Relaxed structures: SrMn2F6

Films of SrMn2F6 with (010) faces were cut to different thicknesses. Each has the bulk's composition, and bare surfaces. Indices refer to the conventional cell of the ordered crystal (C2/m). The in-plane lattice was held at the bulk's, and all atoms relaxed.

SrMn2F6 (C2/m), spin-polarized, not the ground state, relaxed in PBEsol:
{"group": "C2/m", "cell": {"a": 10.774, "b": 4.071, "c": 7.447, "beta": 120.97}, "sites": [["F", "4i", 0.0186, 0, 0.6882], ["F", "4i", 0.1488, 0.5, 0.103], ["F", "4i", 0.2333, 0.5, 0.6057], ["Mn", "4i", 0.1752, 0, 0.6044], ["Sr", "2a", 0, 0, 0]]}

The (010) surface of SrMn2F6 (C2/m), 4.1 Å film, spin-polarized, not the ground state, relaxed in HSE06:
18
Lattice="9.6261 -0.0779 0 -1.5934 7.3401 0 0 0 15.0357" pbc="T T F"
F 1.61 0.033 6.013
F 6.423 7.229 6.013
Mn 6.293 0.613 6.62
F 6.398 2.712 6.574
F 1.635 4.55 6.574
Mn 1.739 6.649 6.62
F 4.248 1.187 6.706
F 3.785 6.075 6.706
Sr 4.016 3.631 7.337
Sr 0 0 7.699
F -0.231 2.444 8.33
F 8.264 4.818 8.33
Mn 7.349 2.94 8.416
Mn 0.684 4.322 8.416
F 7.245 0.841 8.462
F 0.788 6.421 8.462
F 2.407 3.598 9.023
F 5.626 3.664 9.023

The (010) surface of SrMn2F6 (C2/m), 4.1 Å film, spin-polarized, not the ground state, relaxed in PBEsol:
18
Lattice="9.4316 0.0002 0 -1.5018 7.2936 0 0 0 15.0357" pbc="T T F"
F 1.594 0.034 5.973
F 6.336 7.259 5.973
Mn 6.161 0.674 6.624
F 6.264 2.777 6.589
F 1.666 4.517 6.589
Mn 1.769 6.62 6.624
F 4.156 1.226 6.761
F 3.774 6.067 6.761
Sr 3.965 3.647 7.363
Sr 0 0 7.672
F -0.191 2.421 8.274
F 8.121 4.873 8.274
F 7.132 0.87 8.447
Mn 7.236 2.973 8.412
Mn 0.694 4.321 8.412
F 0.797 6.424 8.447
F 2.371 3.612 9.063
F 5.559 3.681 9.063

The (010) surface of SrMn2F6 (C2/m), 4.1 Å film, spin-polarized, not the ground state, relaxed in r2SCAN:
18
Lattice="9.4939 -0.0463 0 -1.5477 7.3098 0 0 0 15.0357" pbc="T T F"
F 1.583 0.038 5.995
F 6.363 7.225 5.995
Mn 6.208 0.643 6.603
F 6.316 2.741 6.584
F 1.63 4.522 6.584
Mn 1.739 6.62 6.603
F 4.183 1.2 6.714
F 3.764 6.063 6.714
Sr 3.973 3.632 7.317
Sr 0 0 7.719
F -0.21 2.431 8.322
F 8.156 4.832 8.322
Mn 7.259 2.942 8.433
Mn 0.687 4.321 8.433
F 7.151 0.844 8.451
F 0.796 6.419 8.451
F 2.39 3.594 9.041
F 5.557 3.67 9.041

The (010) surface of SrMn2F6 (C2/m), 6.1 Å film, spin-polarized, not the ground state, relaxed in HSE06:
27
Lattice="9.6261 -0.0779 0 -1.5934 7.3401 0 0 0 17.0714" pbc="T T F"
F 4.266 1.189 6.076
F 3.767 6.073 6.076
Mn 6.254 0.672 6.524
F 6.451 2.8 6.538
F 1.582 4.462 6.538
Mn 1.779 6.59 6.524
Sr 4.016 3.631 6.616
F 1.602 -0.009 6.734
F 6.43 7.271 6.734
Sr 0 0 8.536
F 6.042 1.145 8.536
F -0.492 2.433 8.536
F 2.732 3.028 8.536
Mn 7.168 3.211 8.536
Mn 0.865 4.051 8.536
F 5.3 4.234 8.536
F 8.524 4.829 8.536
F 1.991 6.117 8.536
F 1.602 -0.009 10.337
F 6.43 7.271 10.337
Mn 6.254 0.672 10.547
F 6.451 2.8 10.534
Sr 4.016 3.631 10.455
F 1.582 4.462 10.534
Mn 1.779 6.59 10.547
F 4.266 1.189 10.995
F 3.767 6.073 10.995

The (010) surface of SrMn2F6 (C2/m), 6.1 Å film, spin-polarized, not the ground state, relaxed in PBEsol:
27
Lattice="9.4316 0.0002 0 -1.5018 7.2936 0 0 0 17.0714" pbc="T T F"
F 4.195 1.239 6.069
F 3.734 6.054 6.069
Mn 6.123 0.729 6.535
Mn 1.807 6.565 6.535
F 6.356 2.854 6.555
Sr 3.965 3.647 6.628
F 1.574 4.44 6.555
F 1.574 0.014 6.738
F 6.356 7.279 6.738
Sr 0 0 8.536
F 5.882 1.199 8.536
F -0.454 2.411 8.536
F 2.709 2.998 8.536
Mn 7.046 3.251 8.536
Mn 0.884 4.043 8.536
F 5.221 4.296 8.536
F 8.384 4.882 8.536
F 2.048 6.095 8.536
F 1.574 0.014 10.334
F 6.356 7.279 10.334
Sr 3.965 3.647 10.443
Mn 6.123 0.729 10.536
F 6.356 2.854 10.516
F 1.574 4.44 10.516
Mn 1.807 6.565 10.536
F 4.195 1.239 11.002
F 3.734 6.054 11.002

The (010) surface of SrMn2F6 (C2/m), 6.1 Å film, spin-polarized, not the ground state, relaxed in r2SCAN:
27
Lattice="9.4939 -0.0463 0 -1.5477 7.3098 0 0 0 17.0714" pbc="T T F"
F 4.206 1.204 6.078
F 3.74 6.059 6.078
Mn 6.169 0.693 6.527
F 6.382 2.815 6.543
F 1.564 4.449 6.543
Mn 1.777 6.571 6.527
Sr 3.973 3.632 6.612
F 1.578 0.022 6.729
F 6.368 7.241 6.729
Sr 0 0 8.536
F 5.941 1.171 8.536
F -0.481 2.417 8.536
F 2.702 2.993 8.536
Mn 7.075 3.221 8.536
Mn 0.871 4.042 8.536
F 5.244 4.271 8.536
F 8.427 4.847 8.536
F 2.005 6.092 8.536
F 1.578 0.022 10.343
F 6.368 7.241 10.343
Mn 6.169 0.693 10.544
F 6.382 2.815 10.529
Sr 3.973 3.632 10.46
F 1.564 4.449 10.529
Mn 1.777 6.571 10.544
F 4.206 1.204 10.993
F 3.74 6.059 10.993

The (010) surface of SrMn2F6 (C2/m), 8.1 Å film, spin-polarized, not the ground state, relaxed in HSE06:
36
Lattice="9.6261 -0.0779 0 -1.5934 7.3401 0 0 0 19.1072" pbc="T T F"
F 4.242 1.192 6.293
F 3.79 6.07 6.293
F 8.05 -0.034 6.391
F -0.018 7.296 6.391
Mn 6.258 0.685 6.514
Mn 1.775 6.577 6.514
F 6.384 2.808 6.575
F 1.648 4.455 6.575
Sr 4.016 3.631 6.922
Sr 0 0 8.159
F -0.405 2.415 8.356
F 8.438 4.848 8.356
Mn 7.24 3.129 8.509
Mn 0.793 4.133 8.509
F 6.467 0.984 8.557
F 1.566 6.278 8.557
F 2.656 3.27 8.848
F 5.377 3.992 8.848
F 1.361 0.361 10.259
F 6.672 6.901 10.259
Mn 6.403 0.424 10.598
F 7.175 2.569 10.55
F 0.857 4.693 10.55
Mn 1.63 6.838 10.598
F 4.421 1.216 10.751
F 3.611 6.046 10.751
Sr 4.016 3.631 10.948
Sr 0 0 12.185
F 7.258 0.746 12.532
F 0.775 6.517 12.532
Mn 7.385 2.868 12.593
Mn 0.648 4.394 12.593
F 5.592 3.587 12.717
F 2.441 3.675 12.717
F -0.226 2.439 12.815
F 8.259 4.823 12.815

The (010) surface of SrMn2F6 (C2/m), 8.1 Å film, spin-polarized, not the ground state, relaxed in PBEsol:
36
Lattice="9.4316 0.0002 0 -1.5018 7.2936 0 0 0 19.1072" pbc="T T F"
F 4.172 1.235 6.322
F 3.757 6.058 6.322
F 7.901 0.003 6.381
F 0.028 7.291 6.381
Mn 6.148 0.73 6.524
Mn 1.782 6.564 6.524
F 6.294 2.851 6.585
F 1.636 4.443 6.585
Sr 3.965 3.647 6.915
Sr 0 0 8.188
F -0.361 2.399 8.373
F 8.29 4.895 8.373
Mn 7.116 3.172 8.511
Mn 0.813 4.122 8.511
F 6.413 1.015 8.556
F 1.517 6.278 8.556
F 2.641 3.241 8.838
F 5.289 4.052 8.838
F 1.324 0.405 10.269
F 6.606 6.888 10.269
Mn 6.28 0.475 10.597
F 6.984 2.632 10.551
F 0.946 4.662 10.551
Mn 1.65 6.819 10.597
F 4.326 1.248 10.734
F 3.604 6.046 10.734
Sr 3.965 3.647 10.919
Sr 0 0 12.192
F 7.102 0.796 12.523
F 0.827 6.497 12.523
Mn 7.249 2.917 12.583
Mn 0.681 4.376 12.583
F 2.435 3.649 12.726
F 5.495 3.644 12.726
F -0.208 2.411 12.785
F 8.137 4.882 12.785

The (010) surface of SrMn2F6 (C2/m), 8.1 Å film, spin-polarized, not the ground state, relaxed in r2SCAN:
36
Lattice="9.4939 -0.0463 0 -1.5477 7.3098 0 0 0 19.1072" pbc="T T F"
F 4.189 1.204 6.313
F 3.757 6.059 6.313
F 1.535 -0.001 6.375
F 6.411 7.264 6.375
Mn 6.191 0.696 6.51
Mn 1.755 6.567 6.51
F 6.326 2.812 6.575
F 1.621 4.451 6.575
Sr 3.973 3.632 6.892
Sr 0 0 8.19
F -0.386 2.403 8.384
F 8.332 4.86 8.384
F 6.448 0.986 8.55
Mn 7.146 3.139 8.514
Mn 0.8 4.124 8.514
F 1.499 6.278 8.55
F 2.635 3.229 8.826
F 5.311 4.035 8.826
F 1.338 0.403 10.281
F 6.608 6.861 10.281
Mn 6.321 0.446 10.593
F 7.019 2.599 10.558
F 0.927 4.664 10.558
Mn 1.625 6.817 10.593
F 4.359 1.228 10.723
F 3.587 6.035 10.723
Sr 3.973 3.632 10.917
Sr 0 0 12.215
F 7.141 0.773 12.532
F 0.805 6.49 12.532
Mn 7.276 2.889 12.597
Mn 0.67 4.374 12.597
F 2.438 3.633 12.732
F 5.508 3.631 12.732
F -0.216 2.427 12.794
F 8.163 4.836 12.794
